Relaxed structures: Mg4ZnS5

A uniaxial stress strained Mg4ZnS5 along [11-20]. Positive strain is tensile. Indices refer to the conventional cell of the ordered crystal (R3m). On the cubic axes of the simpler crystal in which Mg and Zn aren't told apart, [11-20] is of the type <110>. The atoms and the rest of the lattice relaxed, so that the only stress is the imposed one.

Mg4ZnS5 (R3m), relaxed in HSE06 (VASP):
{"group": "R3m", "cell": {"a": 3.964, "c": 48.654}, "sites": [["Mg", "3a", 0, 0, 0.4008], ["Mg", "3a", 0, 0, 0.599], ["Mg", "3a", 0, 0, 0.8017], ["Mg", "3a", 0, 0, 0.9999], ["S", "3a", 0, 0, 0.0503], ["S", "3a", 0, 0, 0.2488], ["S", "3a", 0, 0, 0.4512], ["S", "3a", 0, 0, 0.6493], ["S", "3a", 0, 0, 0.8521], ["Zn", "3a", 0, 0, 0.2005]]}

Mg4ZnS5 (R3m), -1.5% uniaxial strain along [11-20], relaxed in HSE06 (VASP):
{"group": "Cm", "cell": {"a": 6.911, "b": 3.904, "c": 16.453, "beta": 98.64}, "sites": [["Mg", "2a", 0.0009, 0, 0.9999], ["Mg", "2a", 0.1002, 0.5, 0.7972], ["Mg", "2a", 0.1995, 0, 0.5946], ["Mg", "2a", 0.4017, 0, 0.2027], ["S", "2a", 0.0484, 0.5, 0.6468], ["S", "2a", 0.1469, 0, 0.4439], ["S", "2a", 0.2502, 0.5, 0.2539], ["S", "2a", 0.3499, 0, 0.0522], ["S", "2a", 0.4492, 0.5, 0.8495], ["Zn", "2a", 0.2994, 0.5, 0.3982]]}

Mg4ZnS5 (R3m), -1.5% uniaxial strain along [11-20], relaxed in PBEsol (VASP):
{"group": "Cm", "cell": {"a": 6.885, "b": 3.889, "c": 16.414, "beta": 98.66}, "sites": [["Mg", "2a", 0.0009, 0, 0.0001], ["Mg", "2a", 0.0999, 0.5, 0.7967], ["Mg", "2a", 0.1991, 0, 0.5933], ["Mg", "2a", 0.4021, 0, 0.2037], ["S", "2a", 0.0481, 0.5, 0.6461], ["S", "2a", 0.1466, 0, 0.4425], ["S", "2a", 0.2507, 0.5, 0.2554], ["S", "2a", 0.3501, 0, 0.0531], ["S", "2a", 0.449, 0.5, 0.8496], ["Zn", "2a", 0.2997, 0.5, 0.3983]]}

Mg4ZnS5 (R3m), -1.5% uniaxial strain along [11-20], relaxed in r2SCAN (VASP):
{"group": "Cm", "cell": {"a": 6.899, "b": 3.898, "c": 16.424, "beta": 98.66}, "sites": [["Mg", "2a", 0.0982, 0.5, 0.7968], ["Mg", "2a", 0.3006, 0.5, 0.4059], ["Mg", "2a", 0.3995, 0, 0.203], ["Mg", "2a", 0.4987, 0.5, 0.9999], ["S", "2a", 0.0505, 0, 0.1504], ["S", "2a", 0.1497, 0.5, 0.9474], ["S", "2a", 0.2497, 0, 0.7456], ["S", "2a", 0.3539, 0.5, 0.5567], ["S", "2a", 0.4516, 0, 0.3535], ["Zn", "2a", 0.2014, 0, 0.6019]]}

Mg4ZnS5 (R3m), -0.75% uniaxial strain along [11-20], relaxed in HSE06 (VASP):
{"group": "Cm", "cell": {"a": 6.889, "b": 3.934, "c": 16.416, "beta": 98.35}, "sites": [["Mg", "2a", 0.0987, 0.5, 0.7971], ["Mg", "2a", 0.3011, 0.5, 0.4053], ["Mg", "2a", 0.4003, 0, 0.2027], ["Mg", "2a", 0.4995, 0.5, 0], ["S", "2a", 0.0505, 0, 0.1506], ["S", "2a", 0.1497, 0.5, 0.9479], ["S", "2a", 0.2493, 0, 0.7463], ["S", "2a", 0.3526, 0.5, 0.5562], ["S", "2a", 0.4513, 0, 0.3534], ["Zn", "2a", 0.2006, 0, 0.6017]]}

Mg4ZnS5 (R3m), -0.75% uniaxial strain along [11-20], relaxed in PBEsol (VASP):
{"group": "Cm", "cell": {"a": 6.862, "b": 3.918, "c": 16.376, "beta": 98.35}, "sites": [["Mg", "2a", 0.0006, 0, 0.0003], ["Mg", "2a", 0.0995, 0.5, 0.7968], ["Mg", "2a", 0.1985, 0, 0.5935], ["Mg", "2a", 0.4017, 0, 0.2038], ["S", "2a", 0.0484, 0.5, 0.646], ["S", "2a", 0.1469, 0, 0.4424], ["S", "2a", 0.2512, 0.5, 0.2552], ["S", "2a", 0.3505, 0, 0.053], ["S", "2a", 0.4495, 0.5, 0.8495], ["Zn", "2a", 0.2995, 0.5, 0.3984]]}

Mg4ZnS5 (R3m), -0.75% uniaxial strain along [11-20], relaxed in r2SCAN (VASP):
{"group": "Cm", "cell": {"a": 6.877, "b": 3.927, "c": 16.387, "beta": 98.35}, "sites": [["Mg", "2a", 0.0009, 0, 0.0002], ["Mg", "2a", 0.1, 0.5, 0.797], ["Mg", "2a", 0.1988, 0, 0.5942], ["Mg", "2a", 0.4015, 0, 0.2035], ["S", "2a", 0.0486, 0.5, 0.6462], ["S", "2a", 0.1465, 0, 0.4432], ["S", "2a", 0.2508, 0.5, 0.2544], ["S", "2a", 0.3508, 0, 0.0525], ["S", "2a", 0.4499, 0.5, 0.8493], ["Zn", "2a", 0.2987, 0.5, 0.3984]]}

Mg4ZnS5 (R3m), +0.75% uniaxial strain along [11-20], relaxed in HSE06 (VASP):
{"group": "Cm", "cell": {"a": 6.842, "b": 3.994, "c": 16.341, "beta": 97.71}, "sites": [["Mg", "2a", 0.0987, 0.5, 0.7976], ["Mg", "2a", 0.1977, 0, 0.5951], ["Mg", "2a", 0.4007, 0, 0.2031], ["Mg", "2a", 0.4997, 0.5, 0.0003], ["S", "2a", 0.049, 0.5, 0.6464], ["S", "2a", 0.1483, 0, 0.4436], ["S", "2a", 0.2517, 0.5, 0.2534], ["S", "2a", 0.3511, 0, 0.0518], ["S", "2a", 0.4501, 0.5, 0.8491], ["Zn", "2a", 0.2994, 0.5, 0.3985]]}

Mg4ZnS5 (R3m), +0.75% uniaxial strain along [11-20], relaxed in PBEsol (VASP):
{"group": "Cm", "cell": {"a": 6.814, "b": 3.978, "c": 16.299, "beta": 97.68}, "sites": [["Mg", "2a", 0.0002, 0, 0.9995], ["Mg", "2a", 0.0991, 0.5, 0.7959], ["Mg", "2a", 0.3027, 0.5, 0.4062], ["Mg", "2a", 0.4014, 0, 0.2029], ["S", "2a", 0.0498, 0, 0.1508], ["S", "2a", 0.1486, 0.5, 0.9473], ["S", "2a", 0.2478, 0, 0.7451], ["S", "2a", 0.3523, 0.5, 0.5578], ["S", "2a", 0.4511, 0, 0.3542], ["Zn", "2a", 0.2007, 0, 0.6014]]}

Mg4ZnS5 (R3m), +0.75% uniaxial strain along [11-20], relaxed in r2SCAN (VASP):
{"group": "Cm", "cell": {"a": 6.83, "b": 3.987, "c": 16.31, "beta": 97.7}, "sites": [["Mg", "2a", 0.0986, 0.5, 0.7973], ["Mg", "2a", 0.1975, 0, 0.5945], ["Mg", "2a", 0.4008, 0, 0.2037], ["Mg", "2a", 0.4997, 0.5, 0.0005], ["S", "2a", 0.0489, 0.5, 0.6459], ["S", "2a", 0.1481, 0, 0.443], ["S", "2a", 0.2519, 0.5, 0.2541], ["S", "2a", 0.3512, 0, 0.0522], ["S", "2a", 0.4501, 0.5, 0.8491], ["Zn", "2a", 0.2995, 0.5, 0.3986]]}

Mg4ZnS5 (R3m), +1.5% uniaxial strain along [11-20], relaxed in HSE06 (VASP):
{"group": "Cm", "cell": {"a": 6.818, "b": 4.023, "c": 16.303, "beta": 97.37}, "sites": [["Mg", "2a", 0.0007, 0, 0.9996], ["Mg", "2a", 0.0996, 0.5, 0.7968], ["Mg", "2a", 0.3029, 0.5, 0.4048], ["Mg", "2a", 0.4019, 0, 0.2023], ["S", "2a", 0.0497, 0, 0.151], ["S", "2a", 0.1485, 0.5, 0.9483], ["S", "2a", 0.2477, 0, 0.7468], ["S", "2a", 0.3513, 0.5, 0.5565], ["S", "2a", 0.4507, 0, 0.3537], ["Zn", "2a", 0.2006, 0, 0.6015]]}

Mg4ZnS5 (R3m), +1.5% uniaxial strain along [11-20], relaxed in PBEsol (VASP):
{"group": "Cm", "cell": {"a": 6.789, "b": 4.007, "c": 16.259, "beta": 97.32}, "sites": [["Mg", "2a", 0.0006, 0, 0.9993], ["Mg", "2a", 0.0994, 0.5, 0.7958], ["Mg", "2a", 0.3034, 0.5, 0.406], ["Mg", "2a", 0.402, 0, 0.2028], ["S", "2a", 0.0495, 0, 0.1509], ["S", "2a", 0.1482, 0.5, 0.9475], ["S", "2a", 0.2473, 0, 0.7453], ["S", "2a", 0.3518, 0.5, 0.5579], ["S", "2a", 0.4509, 0, 0.3543], ["Zn", "2a", 0.2006, 0, 0.6013]]}

Mg4ZnS5 (R3m), +1.5% uniaxial strain along [11-20], relaxed in r2SCAN (VASP):
{"group": "Cm", "cell": {"a": 6.806, "b": 4.016, "c": 16.271, "beta": 97.36}, "sites": [["Mg", "2a", 0.0978, 0.5, 0.7974], ["Mg", "2a", 0.1968, 0, 0.5947], ["Mg", "2a", 0.4005, 0, 0.2038], ["Mg", "2a", 0.499, 0.5, 0.0006], ["S", "2a", 0.049, 0.5, 0.6458], ["S", "2a", 0.1491, 0, 0.4429], ["S", "2a", 0.2525, 0.5, 0.2539], ["S", "2a", 0.3514, 0, 0.0521], ["S", "2a", 0.4501, 0.5, 0.8489], ["Zn", "2a", 0.3003, 0.5, 0.3988]]}

Mg4ZnS5 (R3m), +1.5% uniaxial strain along [11-20], other dimensions held, relaxed in HSE06 (VASP):
{"group": "Cm", "cell": {"a": 6.866, "b": 4.023, "c": 16.379, "beta": 98.03}, "sites": [["Mg", "2a", 0.0982, 0.5, 0.7977], ["Mg", "2a", 0.1975, 0, 0.5952], ["Mg", "2a", 0.3997, 0, 0.2033], ["Mg", "2a", 0.499, 0.5, 0.0005], ["S", "2a", 0.0498, 0.5, 0.6463], ["S", "2a", 0.1491, 0, 0.4435], ["S", "2a", 0.2516, 0.5, 0.2533], ["S", "2a", 0.3513, 0, 0.0517], ["S", "2a", 0.4505, 0.5, 0.849], ["Zn", "2a", 0.2996, 0.5, 0.3985]]}

Mg4ZnS5 (R3m), +1.5% uniaxial strain along [11-20], other dimensions held, relaxed in PBEsol (VASP):
{"group": "Cm", "cell": {"a": 6.838, "b": 4.007, "c": 16.338, "beta": 98.02}, "sites": [["Mg", "2a", 0.098, 0.5, 0.7973], ["Mg", "2a", 0.1971, 0, 0.594], ["Mg", "2a", 0.3998, 0, 0.2043], ["Mg", "2a", 0.499, 0.5, 0.0007], ["S", "2a", 0.0496, 0.5, 0.6456], ["S", "2a", 0.1488, 0, 0.4421], ["S", "2a", 0.2519, 0.5, 0.2547], ["S", "2a", 0.3516, 0, 0.0526], ["S", "2a", 0.4506, 0.5, 0.8491], ["Zn", "2a", 0.2998, 0.5, 0.3986]]}

Mg4ZnS5 (R3m), +1.5% uniaxial strain along [11-20], other dimensions held, relaxed in r2SCAN (VASP):
{"group": "Cm", "cell": {"a": 6.854, "b": 4.016, "c": 16.349, "beta": 98.03}, "sites": [["Mg", "2a", 0.0984, 0.5, 0.7974], ["Mg", "2a", 0.1974, 0, 0.5947], ["Mg", "2a", 0.3997, 0, 0.2038], ["Mg", "2a", 0.4993, 0.5, 0.0006], ["S", "2a", 0.0497, 0.5, 0.6458], ["S", "2a", 0.1485, 0, 0.443], ["S", "2a", 0.2516, 0.5, 0.2539], ["S", "2a", 0.3517, 0, 0.0521], ["S", "2a", 0.4508, 0.5, 0.8489], ["Zn", "2a", 0.2992, 0.5, 0.3987]]}
